Cubic SrLaCdIn from first principles

This crystal was modelled from SrLaAuIn (F-43m) by replacing Au by Cd.

r2SCAN: meta-GGA DFT (our DFT code), gave the structure
PBEsol: plane-wave DFT (our DFT code), relaxed for itself

Computing times, on virtual CPUs of a shared AMD EPYC server
Method | k-points | One run
r2SCAN (our DFT code) | 9×9×9 | 39 s on 1 CPU
r2SCAN (VASP) | 9×9×9 | not given
PBEsol (our DFT code) | 9×9×9 | 26 s on 1 CPU
r2SCAN+SOC (our DFT code) | 9×9×9 | 72 s on 1 CPU
r2SCAN-L (VASP) | 9×9×9 | not given
HSE06 (our DFT code) | 7×7×7 | 46 s on 4 CPUs
HSE12s (our DFT code) | 7×7×7 | 63 s on 4 CPUs
One run is the wall time to compute the 4-atom cell from scratch, at fixed geometry with those k-points, plus any analysis of its bands, orbitals and charges, which differs between methods.

The plasma energy is the unscreened one, from the bands' slopes on the Fermi surface, which was sampled on a fine grid of its own, and not on the k-mesh. It is not the plasmon's energy, which is shifted by transitions between bands. Among metals that have been measured, Drude fits to optical data mostly come within 10% of such values for simple and noble metals. They are up to about 40% lower for transition metals and their compounds, and lower still for strongly correlated ones. The product ρλ of resistivity and mean free path follows from the Fermi surface alone, which was sampled on a fine grid of its own, and not on the k-mesh. It assumes one mean free path λ for all electrons, and gives neither ρ nor λ by itself. The smaller it is, the less resistivity a thin film's or wire's surfaces add. As a guide to real films it is rough: among metals that have been measured, fits to resistivity against thickness match it for some, and are larger for most, at times tenfold.

The crystal is cubic (F-43m). Its primitive cell in POSCAR format:
SrLaCdIn
1.0
0 3.9923 3.9923
3.9923 0 3.9923
3.9923 3.9923 0
Sr In La Cd
1 1 1 1
Direct
0 0 0
0.25 0.25 0.25
0.5 0.5 0.5
0.75 0.75 0.75

Formation energy (eV/atom): r2SCAN gives −0.497, PBEsol gives −0.404
Volume per atom (Å³): r2SCAN gives 31.82, PBEsol gives 30.42
Drude plasma energy (mean over directions), in eV: r2SCAN gives 3.15, PBEsol gives 2.96
Resistivity times mean free path, ρλ (mean over directions), in 10⁻¹⁶ Ω m²: r2SCAN gives 27.0, PBEsol gives 26.3

It has no band gap in r2SCAN. It has none in HSE06 or HSE12s either.

At 0 K, PBEsol finds no imaginary vibration in a supercell of 32 atoms.